TiTaPtAl3 (Amm2)

The starting structure is that of TiAl2 (Cmmm), with 1/4 of the Al replaced by Pt and 1/2 of the Ti replaced by Ta in one ordered arrangement.

r2SCAN: meta-GGA DFT, gave the structure
HSE06: hybrid DFT, relaxed for itself

Computing times, on virtual CPUs of a shared AMD EPYC server
Method | k-points | One run
r2SCAN | 9×10×10 | 93 s on 1 CPU
r2SCAN+D3(BJ)-ATM | 9×10×10 | 62 s on 1 CPU
HSEsol | 7×8×8 | 91 s on 4 CPUs
HSE06 | 7×8×8 | 2.8 min on 4 CPUs
One run is the wall time to compute the 6-atom cell from scratch, at fixed geometry with those k-points, plus any analysis of its bands, orbitals and charges, which differs between methods.

The plasma energy is the unscreened one, from the bands' slopes on the Fermi surface, which was sampled on a fine grid of its own, and not on the k-mesh. It is not the plasmon's energy, which is shifted by transitions between bands. Among metals that have been measured, Drude fits to optical data mostly come within 10% of such values for simple and noble metals. They are up to about 40% lower for transition metals and their compounds, and lower still for strongly correlated ones. The mean over directions is a root mean square. Spin-orbit coupling can matter with Pt and Ta: in tests on metals with 5d elements, it lowered the plasma energy by 5% typically and 17% at most. The resistivity is only the part that phonons cause in a perfect, ordered crystal, by the Boltzmann equation with harmonic phonons and no thermal expansion. In tests, half of 74 compounds measured 1.1 to 2 times r2SCAN's value, or 1.2 to 2.1 times PBEsol's, in part from their defects. A quarter measured more, carbides often several times as much, and a few about a third less than was computed. Spin-orbit coupling is left out, and can matter with Pt or Ta: in tests with Ta, W, Re, Ir and Pt, leaving it out put the resistivity 4 to 36% low. The mean over directions is the inverse of the mean conductivity, and is near a polycrystal's value. HSE06 tends to make a metal's bands too wide and its moments too large, so a GGA is often nearer to measurement.

Property | Method and value
Formation energy (eV/atom) | r2SCAN gives −0.598, HSE06 gives −0.641
Volume per atom (Å³) | r2SCAN gives 15.59, HSE06 gives 15.57
Resistivity from phonons at 300 K (mean over directions), in μΩ cm | r2SCAN gives 19.1
Drude plasma energy (mean over directions), in eV | r2SCAN gives 4.01

It has no band gap in r2SCAN. It has none in HSEsol or HSE06 either. The force field EAM has no result, as it relaxes the crystal to another structure.

At 0 K, r2SCAN finds no imaginary vibration in a supercell of 288 atoms.

The crystal is orthorhombic (Amm2). Its primitive cell in fractional coordinates:
a, b, c = 3.885, 6.507, 6.507 Å; α, β, γ = 34.66°, 90°, 90°
Al 0.5 0.0006 0.0006
Al 0.5 0.3345 0.3345
Al 0.5 0.6633 0.6633
Ti 0 0.1658 0.1658
Ta 0 0.8329 0.8329
Pt 0 0.5029 0.5029